Relaxed structures: In2S2Te

In In2S2Te, every In atom was replaced by Ga or Sb. Each began in the structure of In2S2Te, and the atoms and the lattice relaxed within its symmetry.

In2S2Te (I4/mmm), unstable to distortion according to a learned potential, relaxed in PBE (VASP):
{"group": "I4/mmm", "cell": {"a": 4.904, "c": 10.13}, "sites": [["In", "4e", 0, 0, 0.3585], ["S", "4d", 0, 0.5, 0.25], ["Te", "2a", 0, 0, 0]]}

Ga2S2Te (I4/mmm), unstable to distortion according to a learned potential, relaxed in PBE (VASP):
{"group": "I4/mmm", "cell": {"a": 4.65, "c": 9.328}, "sites": [["Ga", "4e", 0, 0, 0.3621], ["S", "4d", 0, 0.5, 0.25], ["Te", "2a", 0, 0, 0]]}

Sb2S2Te (I4/mmm), unstable to distortion according to a learned potential, relaxed in PBE (VASP):
{"group": "I4/mmm", "cell": {"a": 4.524, "c": 12.667}, "sites": [["S", "4d", 0, 0.5, 0.25], ["Sb", "4e", 0, 0, 0.3633], ["Te", "2a", 0, 0, 0]]}

Ga2S2Te (I4/mmm), held on the lattice of In2S2Te, relaxed in PBE (VASP):
{"group": "I4/mmm", "cell": {"a": 4.904, "c": 10.13}, "sites": [["Ga", "4e", 0, 0, 0.3553], ["S", "4d", 0, 0.5, 0.25], ["Te", "2a", 0, 0, 0]]}
